Relaxed structures: Mg2Cd4SeTe5

In Mg2Cd4SeTe5, every Mg atom was replaced by Zn or Hg. Each began in the structure of Mg2Cd4SeTe5, and the atoms and the lattice relaxed within its symmetry.

Mg2Cd4SeTe5 (P3m1), relaxed in r2SCAN-L (VASP):
{"group": "P3m1", "cell": {"a": 4.567, "c": 22.283}, "sites": [["Cd", "1a", 0, 0, 0.3324], ["Cd", "1b", "1/3", "2/3", 0.505], ["Cd", "1b", "1/3", "2/3", 0.9939], ["Cd", "1c", "2/3", "1/3", 0.6775], ["Mg", "1a", 0, 0, 0.8254], ["Mg", "1c", "2/3", "1/3", 0.1655], ["Se", "1a", 0, 0, 0.7109], ["Te", "1a", 0, 0, 0.205], ["Te", "1b", "1/3", "2/3", 0.3779], ["Te", "1b", "1/3", "2/3", 0.8661], ["Te", "1c", "2/3", "1/3", 0.0405], ["Te", "1c", "2/3", "1/3", 0.5501]]}

Mg2Cd4SeTe5 (P3m1), relaxed in HSE06 (our DFT code):
{"group": "P3m1", "cell": {"a": 4.571, "c": 22.315}, "sites": [["Cd", "1a", 0, 0, 0.333], ["Cd", "1b", "1/3", "2/3", 0.5049], ["Cd", "1b", "1/3", "2/3", 0.9942], ["Cd", "1c", "2/3", "1/3", 0.6768], ["Mg", "1a", 0, 0, 0.8258], ["Mg", "1c", "2/3", "1/3", 0.1648], ["Se", "1a", 0, 0, 0.7104], ["Te", "1a", 0, 0, 0.2059], ["Te", "1b", "1/3", "2/3", 0.378], ["Te", "1b", "1/3", "2/3", 0.8672], ["Te", "1c", "2/3", "1/3", 0.0395], ["Te", "1c", "2/3", "1/3", 0.5496]]}

Mg2Cd4SeTe5 (P3m1), relaxed in revPBE0 (VASP):
{"group": "P3m1", "cell": {"a": 4.594, "c": 22.467}, "sites": [["Cd", "1a", 0, 0, 0.3328], ["Cd", "1b", "1/3", "2/3", 0.5048], ["Cd", "1b", "1/3", "2/3", 0.9942], ["Cd", "1c", "2/3", "1/3", 0.6768], ["Mg", "1a", 0, 0, 0.8259], ["Mg", "1c", "2/3", "1/3", 0.1647], ["Se", "1a", 0, 0, 0.7109], ["Te", "1a", 0, 0, 0.2057], ["Te", "1b", "1/3", "2/3", 0.3779], ["Te", "1b", "1/3", "2/3", 0.8672], ["Te", "1c", "2/3", "1/3", 0.0396], ["Te", "1c", "2/3", "1/3", 0.5496]]}

Zn2Cd4SeTe5 (P3m1), relaxed in PBEsol (our DFT code):
{"group": "P3m1", "cell": {"a": 4.436, "c": 21.814}, "sites": [["Cd", "1a", 0, 0, 0.3272], ["Cd", "1b", "1/3", "2/3", 0.5039], ["Cd", "1b", "1/3", "2/3", 0.9937], ["Cd", "1c", "2/3", "1/3", 0.681], ["Se", "1a", 0, 0, 0.7172], ["Te", "1a", 0, 0, 0.199], ["Te", "1b", "1/3", "2/3", 0.376], ["Te", "1b", "1/3", "2/3", 0.8655], ["Te", "1c", "2/3", "1/3", 0.0423], ["Te", "1c", "2/3", "1/3", 0.5525], ["Zn", "1a", 0, 0, 0.8291], ["Zn", "1c", "2/3", "1/3", 0.1626]]}

Zn2Cd4SeTe5 (P3m1), relaxed in revPBE0 (VASP):
{"group": "P3m1", "cell": {"a": 4.511, "c": 22.223}, "sites": [["Cd", "1a", 0, 0, 0.3277], ["Cd", "1b", "1/3", "2/3", 0.504], ["Cd", "1b", "1/3", "2/3", 0.994], ["Cd", "1c", "2/3", "1/3", 0.6806], ["Se", "1a", 0, 0, 0.7169], ["Te", "1a", 0, 0, 0.1995], ["Te", "1b", "1/3", "2/3", 0.3761], ["Te", "1b", "1/3", "2/3", 0.8659], ["Te", "1c", "2/3", "1/3", 0.0422], ["Te", "1c", "2/3", "1/3", 0.5522], ["Zn", "1a", 0, 0, 0.8286], ["Zn", "1c", "2/3", "1/3", 0.1625]]}

Hg2Cd4SeTe5 (P3m1), relaxed in HSE06 (our DFT code):
{"group": "P3m1", "cell": {"a": 4.595, "c": 22.486}, "sites": [["Cd", "1a", 0, 0, 0.3348], ["Cd", "1b", "1/3", "2/3", 0.5045], ["Cd", "1b", "1/3", "2/3", 0.9956], ["Cd", "1c", "2/3", "1/3", 0.6747], ["Hg", "1a", 0, 0, 0.8262], ["Hg", "1c", "2/3", "1/3", 0.165], ["Se", "1a", 0, 0, 0.7067], ["Te", "1a", 0, 0, 0.2084], ["Te", "1b", "1/3", "2/3", 0.3782], ["Te", "1b", "1/3", "2/3", 0.8692], ["Te", "1c", "2/3", "1/3", 0.0388], ["Te", "1c", "2/3", "1/3", 0.5479]]}

Hg2Cd4SeTe5 (P3m1), relaxed in revPBE0 (VASP):
{"group": "P3m1", "cell": {"a": 4.621, "c": 22.658}, "sites": [["Cd", "1a", 0, 0, 0.3347], ["Cd", "1b", "1/3", "2/3", 0.5044], ["Cd", "1b", "1/3", "2/3", 0.9957], ["Cd", "1c", "2/3", "1/3", 0.6745], ["Hg", "1a", 0, 0, 0.8263], ["Hg", "1c", "2/3", "1/3", 0.165], ["Se", "1a", 0, 0, 0.7068], ["Te", "1a", 0, 0, 0.2084], ["Te", "1b", "1/3", "2/3", 0.3781], ["Te", "1b", "1/3", "2/3", 0.8693], ["Te", "1c", "2/3", "1/3", 0.0389], ["Te", "1c", "2/3", "1/3", 0.5479]]}
